Relaxed structures: Li6S2HCl

In Li6S2HCl, every Li atom was replaced by Na, K, Cu or Ag. Each began in the structure of Li6S2HCl, and the atoms and the lattice relaxed within its symmetry.

Li6S2HCl (C2), unstable to distortion according to a learned potential, relaxed in PBEsol (GPAW) (doubtful):
{"group": "C2", "cell": {"a": 6.692, "b": 5.796, "c": 8.917, "beta": 99.69}, "sites": [["Cl", "2a", 0, 0.503, 0], ["H", "2b", 0, 0.4942, 0.5], ["Li", "2a", 0, 0.9107, 0], ["Li", "2b", 0, 0.8042, 0.5], ["Li", "4c", 0.1468, 0.3261, 0.6507], ["Li", "4c", 0.209, 0.3191, 0.1991], ["S", "4c", 0.0276, 0.9989, 0.2696]]}
